Relaxed structures: CrCo2GaC

In CrCo2GaC, a fraction x of the Co atoms was replaced by Fe. Every composition used one cell of 10 atoms with 4 of these sites, and the atoms and the lattice relaxed.

CrCo2GaC (P4/mmm), spin-polarized, relaxed in r2SCAN:
{"group": "P4/mmm", "cell": {"a": 3.768, "c": 3.818}, "sites": [["C", "1b", 0, 0, 0.5], ["Co", "2e", 0, 0.5, 0.5], ["Cr", "1a", 0, 0, 0], ["Ga", "1c", 0.5, 0.5, 0]]}

CrCo2GaC (P4/mmm), spin-polarized, relaxed in HSE06 (doubtful):
{"group": "P4/mmm", "cell": {"a": 3.829, "c": 3.921}, "sites": [["C", "1b", 0, 0, 0.5], ["Co", "2e", 0, 0.5, 0.5], ["Cr", "1a", 0, 0, 0], ["Ga", "1c", 0.5, 0.5, 0]]}

Cr2FeCo3Ga2C2 (Fmmm), spin-polarized, relaxed in PBEsol:
{"group": "Fmmm", "cell": {"a": 7.458, "b": 7.468, "c": 7.598}, "sites": [["C", "8g", 0.2494, 0, 0], ["Co", "4a", 0, 0, 0], ["Co", "8e", 0.25, 0.25, 0], ["Cr", "8d", 0.25, 0, 0.25], ["Fe", "4b", 0, 0, 0.5], ["Ga", "8c", 0, 0.25, 0.25]]}

CrFeCoGaC (Pmmm), spin-polarized, relaxed in r2SCAN:
{"group": "Pmmm", "cell": {"a": 3.766, "b": 3.782, "c": 3.863}, "sites": [["C", "1c", 0, 0, 0.5], ["Co", "1g", 0, 0.5, 0.5], ["Cr", "1a", 0, 0, 0], ["Fe", "1d", 0.5, 0, 0.5], ["Ga", "1f", 0.5, 0.5, 0]]}

CrFeCoGaC (Pmmm), spin-polarized, relaxed in PBEsol:
{"group": "Pmmm", "cell": {"a": 3.714, "b": 3.722, "c": 3.811}, "sites": [["C", "1c", 0, 0, 0.5], ["Co", "1g", 0, 0.5, 0.5], ["Cr", "1a", 0, 0, 0], ["Fe", "1d", 0.5, 0, 0.5], ["Ga", "1f", 0.5, 0.5, 0]]}

CrFeCoGaC (Pmmm), spin-polarized, relaxed in HSE06 (doubtful):
{"group": "Pmmm", "cell": {"a": 3.83, "b": 3.875, "c": 3.963}, "sites": [["C", "1c", 0, 0, 0.5], ["Co", "1d", 0.5, 0, 0.5], ["Cr", "1a", 0, 0, 0], ["Fe", "1g", 0, 0.5, 0.5], ["Ga", "1f", 0.5, 0.5, 0]]}

Cr2Fe3CoGa2C2 (Fmmm), spin-polarized, relaxed in PBEsol:
{"group": "Fmmm", "cell": {"a": 7.432, "b": 7.437, "c": 7.634}, "sites": [["C", "8h", 0, 0.2495, 0], ["Co", "4a", 0, 0, 0], ["Cr", "8c", 0, 0.25, 0.25], ["Fe", "4b", 0, 0, 0.5], ["Fe", "8e", 0.25, 0.25, 0], ["Ga", "8d", 0.25, 0, 0.25]]}

CrFe2GaC (P4/mmm), spin-polarized, relaxed in HSE06 (doubtful):
{"group": "P4/mmm", "cell": {"a": 3.928, "c": 4.056}, "sites": [["C", "1b", 0, 0, 0.5], ["Cr", "1a", 0, 0, 0], ["Fe", "2e", 0, 0.5, 0.5], ["Ga", "1c", 0.5, 0.5, 0]]}
